Relaxed structures: LaIrGe

In LaIrGe, every Ir atom was replaced by Ni, Rh or Pt. Each began in the structure of LaIrGe, and the atoms and the lattice relaxed within its symmetry.

LaNiGe (I41md), relaxed in PBEsol:
{"group": "I4_1md", "cell": {"a": 4.168, "c": 14.107}, "sites": [["Ge", "4a", 0, 0, 0.1719], ["La", "4a", 0, 0, 0.7524], ["Ni", "4a", 0, 0, 0.3407]]}

LaNiGe (I41md), held on the lattice of LaIrGe, relaxed in r2SCAN:
{"group": "I4_1md", "cell": {"a": 4.382, "c": 14.199}, "sites": [["Ge", "4a", 0, 0, 0.1718], ["La", "4a", 0, 0, 0.7499], ["Ni", "4a", 0, 0, 0.3432]]}

LaNiGe (I41md), held on the lattice of LaIrGe, relaxed in PBEsol:
{"group": "I4_1md", "cell": {"a": 4.318, "c": 14.216}, "sites": [["Ge", "4a", 0, 0, 0.1719], ["La", "4a", 0, 0, 0.7507], ["Ni", "4a", 0, 0, 0.3424]]}
